Relaxed structures: SrCa3Sn4O12

In SrCa3Sn4O12, one Sn atom in 8 (site 2 of 2) was replaced by Al or In. All runs used one cell of 40 atoms, in which the atoms and the lattice relaxed.

SrCa3Sn4O12 (Pm), relaxed in r2SCAN:
{"group": "Pm", "cell": {"a": 5.567, "b": 7.949, "c": 5.7, "beta": 90.04}, "sites": [["Ca", "1a", 0.5263, 0, 0.5087], ["Ca", "1b", 0.0226, 0.5, 0.9029], ["Ca", "1b", 0.5002, 0.5, 0.4109], ["O", "1a", 0.1105, 0, 0.4395], ["O", "1a", 0.4336, 0, 0.9197], ["O", "1b", 0.6124, 0.5, 0.9998], ["O", "1b", 0.9114, 0.5, 0.4898], ["O", "2c", 0.21, 0.3023, 0.1592], ["O", "2c", 0.3064, 0.305, 0.6639], ["O", "2c", 0.7076, 0.1998, 0.2579], ["O", "2c", 0.8041, 0.2086, 0.7479], ["Sn", "2c", 0.0104, 0.252, 0.4558], ["Sn", "2c", 0.5115, 0.2528, 0.9583], ["Sr", "1a", 0.0011, 0, 0.9979]]}

Al substituting for Sn (site 2 of 2) in SrCa3Sn4O12 (Pm), 1 in 8, spin-polarized, relaxed in r2SCAN:
40
Lattice="-5.5425 -0.0071 -5.6541 5.5455 -0.0159 -5.6513 5.5502 -7.904 -0.0146" pbc="T T T"
Sr 5.551 -7.906 -11.278
O 1.16 -2.352 -10.405
O 4.024 -6.275 -9.881
Ca 2.839 -4.01 -8.989
Al 5.645 -5.968 -8.779
O 6.018 -7.853 -8.739
Sn 0.046 -2.009 -8.714
O 5.168 -4.107 -8.624
Ca 2.998 -7.829 -8.52
O 7.189 -5.637 -7.568
O 1.717 -2.421 -7.561
O 1.679 -5.478 -7.537
O 4.471 -6.035 -7.223
O 4.51 -1.758 -7.042
O -1.066 -1.661 -7.041
O 2.459 -7.883 -6.175
Ca 0.102 -4.009 -6.162
Ca 5.711 -3.986 -6.237
O 2.422 -0.042 -6.071
Sn 2.804 -5.89 -5.879
Sn 8.395 -5.93 -5.9
Sn -2.705 -1.991 -5.894
Sn 2.839 -2.033 -5.876
Sr 5.57 -7.828 -5.778
O -2.169 -3.951 -5.69
O 3.404 -3.972 -5.621
O 1.164 -5.601 -4.659
O 6.736 -5.501 -4.743
O 1.139 -2.452 -4.742
O 3.963 -6.374 -4.259
O -1.641 -1.604 -4.154
O 3.91 -1.581 -4.184
Ca 2.701 -4.033 -3.287
O 6.216 -7.896 -3.233
Sn 5.602 -5.915 -3.094
Sn 0.07 -1.95 -3.074
O 5.019 -3.965 -2.87
Ca 2.803 -7.846 -2.805
O 1.687 -2.446 -1.895
O 4.447 -6.304 -1.47

Al substituting for Sn (site 2 of 2) in SrCa3Sn4O12 (Pm), 1 in 8, spin-polarized, relaxed in PBEsol:
40
Lattice="-5.5245 -0.0011 -5.6597 5.5335 0.0068 -5.6627 5.5234 -7.8875 0.0024" pbc="T T T"
Sr 5.509 -7.861 -11.255
O 1.133 -2.34 -10.439
O 3.99 -6.223 -9.856
Ca 2.866 -3.984 -8.99
O 6 -7.8 -8.746
Al 5.593 -5.897 -8.746
Sn 0.047 -2.004 -8.73
O 5.165 -4.028 -8.648
Ca 3.004 -7.799 -8.478
O 7.156 -5.578 -7.568
O 1.737 -2.4 -7.603
O 1.68 -5.421 -7.535
O 4.452 -6.108 -7.196
O 4.512 -1.714 -7.053
O -1.062 -1.602 -7.058
Ca 5.685 -3.964 -6.285
O 2.379 -7.867 -6.167
Ca 0.112 -4.002 -6.153
O 2.407 -0.011 -6.11
Sn 2.814 -5.885 -5.884
Sn 8.358 -5.887 -5.895
Sn -2.704 -1.979 -5.897
Sn 2.837 -2.009 -5.893
Sr 5.546 -7.811 -5.732
O -2.135 -3.932 -5.662
O 3.417 -3.957 -5.613
O 1.14 -2.426 -4.79
O 6.69 -5.448 -4.749
O 1.154 -5.596 -4.64
O 3.924 -6.362 -4.22
O -1.642 -1.554 -4.165
O 3.899 -1.536 -4.192
Ca 2.669 -4.037 -3.305
O 6.22 -7.875 -3.236
Sn 5.586 -5.897 -3.081
Sn 0.078 -1.962 -3.094
Ca 2.792 -7.832 -2.784
O 4.963 -3.95 -2.824
O 1.705 -2.459 -1.908
O 4.44 -6.3 -1.439

In substituting for Sn (site 2 of 2) in SrCa3Sn4O12 (Pm), 1 in 8, spin-polarized, relaxed in r2SCAN:
40
Lattice="-5.5747 0.0051 -5.718 5.5889 0.0059 -5.726 5.5812 -7.9688 0.0037" pbc="T T T"
Sr 5.598 -7.948 -11.421
O 1.194 -2.429 -10.529
O 3.907 -6.394 -9.992
Ca 2.798 -3.992 -9.09
O 0.659 -0.062 -8.94
In 5.657 -5.958 -8.839
Sn 0.07 -2.02 -8.836
O 5.063 -3.907 -8.597
Ca 2.962 -7.955 -8.511
O 1.719 -5.542 -7.66
O 7.351 -5.496 -7.614
O 1.713 -2.46 -7.624
O -1.089 -1.66 -7.167
O 4.487 -1.633 -7.174
O 4.459 -6.314 -7.125
Ca 0.137 -3.979 -6.279
Ca 5.728 -3.997 -6.292
O -3.164 -0.001 -6.173
O 2.429 -0.003 -6.202
Sn 2.857 -5.941 -5.955
Sn 8.445 -5.942 -5.961
Sn -2.719 -2.011 -5.955
Sn 2.859 -2.016 -5.956
Sr 5.594 -7.961 -5.742
O -2.143 -3.972 -5.698
O 3.442 -3.968 -5.722
O 1.201 -5.528 -4.857
O 6.745 -5.563 -4.816
O 1.178 -2.403 -4.804
O -1.616 -1.559 -4.257
O 3.957 -1.587 -4.254
O 3.95 -6.365 -4.232
Ca 2.784 -3.982 -3.377
O 6.211 -7.96 -3.213
Sn 5.642 -5.958 -3.117
Sn 0.07 -1.978 -3.118
O 5.08 -3.986 -2.914
Ca 2.937 -7.956 -2.818
O 1.713 -2.416 -1.921
O 4.501 -6.307 -1.439

In substituting for Sn (site 2 of 2) in SrCa3Sn4O12 (Pm), 1 in 8, spin-polarized, relaxed in PBEsol:
40
Lattice="-5.5618 0.0032 -5.7204 5.5781 0.0018 -5.7305 5.5709 -7.9637 -0.0015" pbc="T T T"
Sr 5.584 -7.945 -11.414
O 1.183 -2.456 -10.547
O 3.896 -6.414 -9.997
Ca 2.797 -3.998 -9.108
O 0.686 -0.067 -8.967
In 5.648 -5.956 -8.851
Sn 0.074 -2.024 -8.844
O 5.033 -3.911 -8.586
Ca 2.969 -7.952 -8.515
O 1.728 -5.521 -7.677
O 7.343 -5.476 -7.627
O 1.72 -2.49 -7.638
O -1.074 -1.636 -7.166
O 4.484 -1.595 -7.175
O 4.458 -6.339 -7.133
Ca 0.147 -3.981 -6.291
Ca 5.726 -4.001 -6.314
O -3.18 -0.005 -6.198
O 2.392 -0.007 -6.225
Sn 2.855 -5.939 -5.964
Sn 8.428 -5.943 -5.969
Sn -2.712 -2.014 -5.96
Sn 2.857 -2.017 -5.963
Sr 5.576 -7.955 -5.729
O -2.11 -3.971 -5.683
O 3.465 -3.968 -5.709
O 1.193 -5.513 -4.871
O 6.718 -5.545 -4.833
O 1.168 -2.424 -4.816
O -1.623 -1.538 -4.254
O 3.933 -6.381 -4.23
O 3.94 -1.57 -4.25
Ca 2.766 -3.984 -3.394
O 6.227 -7.957 -3.242
Sn 5.632 -5.955 -3.123
Sn 0.067 -1.981 -3.117
O 5.038 -3.985 -2.892
Ca 2.943 -7.951 -2.808
O 1.72 -2.438 -1.931
O 4.502 -6.327 -1.436
